Relaxed structures: InGaAl2O6

In InGaAl2O6, every O atom was replaced by S or Se. Each began in the structure of InGaAl2O6, and the atoms and the lattice relaxed within its symmetry.

InGaAl2O6 (Pm), unstable to distortion according to a learned potential, relaxed in PBEsol (Quantum ESPRESSO):
{"group": "Pm", "cell": {"a": 4.139, "b": 3.203, "c": 10.206, "beta": 90.93}, "sites": [["Al", "1a", 0.0648, 0, 0.8393], ["Al", "1b", 0.5584, 0.5, 0.6745], ["Ga", "1a", 0.9044, 0, 0.1572], ["In", "1b", 0.4118, 0.5, 0.3367], ["O", "1a", 0.4049, 0, 0.2052], ["O", "1a", 0.7497, 0, 0.7122], ["O", "1a", 0.8792, 0, 0.9859], ["O", "1b", 0.2521, 0.5, 0.8005], ["O", "1b", 0.3676, 0.5, 0.5257], ["O", "1b", 0.9071, 0.5, 0.2628]]}
